Trigonal Ta2Sn2S7Se from first principles

The starting structure is that of SnS2 (P-3m1), with 1/8 of the S replaced by Se and 1/2 of the Sn replaced by Ta in one ordered arrangement.

We optimised the atoms and lattice with plane-wave r2SCAN+D3(BJ) in our DFT code, keeping the symmetry. For comparison we relaxed it with the hybrid HSE06+D3(BJ) (our DFT code) and rVV10 (our DFT code).

Computing times, on virtual CPUs of a shared AMD EPYC server
Method | k-points | One run
r2SCAN+D3(BJ) (our DFT code) | 11×11×2 | 2.3 min on 1 CPU
r2SCAN+D3(BJ) (GPAW) | 11×11×2 | not given
rVV10 (our DFT code) | 11×11×2 | 70 s on 1 CPU
TM (VASP) | 11×11×2 | not given
r2SCAN+D3(BJ)-ATM+SOC (our DFT code) | 11×11×2 | 2.3 min on 2 CPUs
HSE12s (our DFT code) | 10×10×2 | 2.1 min on 8 CPUs
HSE06+D3(BJ) (our DFT code) | 10×10×2 | 1.8 min on 8 CPUs
One run is the wall time to compute the 12-atom cell from scratch, at fixed geometry with those k-points, plus any analysis of its bands, orbitals and charges, which differs between methods.

The formation energy's elemental references include the S8 molecule. HSE06+D3(BJ) (our DFT code): In tests on layered crystals, this functional made a layer's own lattice about 1% too small, and put the layers about 3% too close. HSE06+D3(BJ) tends to make a metal's bands too wide and its moments too large, so a GGA is often nearer to measurement. The density of states is a broadened average over interpolated bands, and can be 20% or more from the value at the Fermi level itself. The k-mesh alone can make changes of about 3% in the density of states, so its trend here is hardly resolved.

Property | r2SCAN+D3(BJ) | HSE06+D3(BJ) | rVV10
Formation energy (eV/atom) | −0.852 | −0.849 | −0.728
Volume per atom (Å³) | 21.52 | 20.15 | 22.15
Bulk modulus (GPa) | n/a | n/a | 41
Density of states within 0.4 eV of E_F (states/eV per atom) | 0.30 | 0.24 | 0.35
Shear modulus (GPa) | n/a | n/a | 24

It has no band gap in r2SCAN+D3(BJ), and the states at the Fermi level are mainly Ta d. It has none in HSE12s or HSE06+D3(BJ) either.

The crystal is trigonal (P3m1). Its primitive cell in POSCAR format:
Ta2Sn2S7Se
1.0
3.5308 0 0
-1.7654 3.0578 0
0 0 23.9231
S Se Sn Ta
7 1 2 2
Direct
0.3333 0.6667 0.0627
0.6667 0.3333 0.1915
0.3333 0.6667 0.3175
0.6667 0.3333 0.4407
0.3333 0.6667 0.5613
0.6667 0.3333 0.6824
0.6667 0.3333 0.9367
0.3333 0.6667 0.8099
0 0 0.9999
0 0 0.2546
0 0 0.501
0 0 0.7419